Relaxed structures: Pb4SSe3

In Pb4SSe3, every Pb atom was replaced by Ge or Sn. Each began in the structure of Pb4SSe3, and the atoms and the lattice relaxed within its symmetry.

Pb4SSe3 (P4/mmm), relaxed in PBEsol (VASP):
{"group": "P4/mmm", "cell": {"a": 4.278, "c": 12.137}, "sites": [["Pb", "1c", 0.5, 0.5, 0], ["Pb", "1d", 0.5, 0.5, 0.5], ["Pb", "2g", 0, 0, 0.2551], ["S", "1b", 0, 0, 0.5], ["Se", "1a", 0, 0, 0], ["Se", "2h", 0.5, 0.5, 0.2511]]}

Ge4SSe3 (P4/mmm), unstable to distortion according to a learned potential, relaxed in LDA (GPAW):
{"group": "P4/mmm", "cell": {"a": 3.863, "c": 10.902}, "sites": [["Ge", "1c", 0.5, 0.5, 0], ["Ge", "1d", 0.5, 0.5, 0.5], ["Ge", "2g", 0, 0, 0.2565], ["S", "1b", 0, 0, 0.5], ["Se", "1a", 0, 0, 0], ["Se", "2h", 0.5, 0.5, 0.2514]]}

Ge4SSe3 (P4/mmm), unstable to distortion according to a learned potential, relaxed in r2SCAN (GPAW):
{"group": "P4/mmm", "cell": {"a": 3.931, "c": 11.094}, "sites": [["Ge", "1c", 0.5, 0.5, 0], ["Ge", "1d", 0.5, 0.5, 0.5], ["Ge", "2g", 0, 0, 0.2563], ["S", "1b", 0, 0, 0.5], ["Se", "1a", 0, 0, 0], ["Se", "2h", 0.5, 0.5, 0.2517]]}

Ge4SSe3 (P4/mmm), unstable to distortion according to a learned potential, relaxed in PBE (CP2K):
{"group": "P4/mmm", "cell": {"a": 3.98, "c": 11.232}, "sites": [["Ge", "1c", 0.5, 0.5, 0], ["Ge", "1d", 0.5, 0.5, 0.5], ["Ge", "2g", 0, 0, 0.2563], ["S", "1b", 0, 0, 0.5], ["Se", "1a", 0, 0, 0], ["Se", "2h", 0.5, 0.5, 0.2517]]}

Sn4SSe3 (P4/mmm), unstable to distortion according to a learned potential, relaxed in PBEsol (VASP):
{"group": "P4/mmm", "cell": {"a": 4.161, "c": 11.817}, "sites": [["S", "1b", 0, 0, 0.5], ["Se", "1a", 0, 0, 0], ["Se", "2h", 0.5, 0.5, 0.2511], ["Sn", "1c", 0.5, 0.5, 0], ["Sn", "1d", 0.5, 0.5, 0.5], ["Sn", "2g", 0, 0, 0.2559]]}

Sn4SSe3 (P4/mmm), unstable to distortion according to a learned potential, relaxed in PBE (CP2K):
{"group": "P4/mmm", "cell": {"a": 4.256, "c": 12.09}, "sites": [["S", "1b", 0, 0, 0.5], ["Se", "1a", 0, 0, 0], ["Se", "2h", 0.5, 0.5, 0.2513], ["Sn", "1c", 0.5, 0.5, 0], ["Sn", "1d", 0.5, 0.5, 0.5], ["Sn", "2g", 0, 0, 0.2557]]}

Sn4SSe3 (P4/mmm), held on the lattice of Pb4SSe3, relaxed in PBEsol (VASP):
{"group": "P4/mmm", "cell": {"a": 4.278, "c": 12.137}, "sites": [["S", "1b", 0, 0, 0.5], ["Se", "1a", 0, 0, 0], ["Se", "2h", 0.5, 0.5, 0.2518], ["Sn", "1c", 0.5, 0.5, 0], ["Sn", "1d", 0.5, 0.5, 0.5], ["Sn", "2g", 0, 0, 0.2566]]}
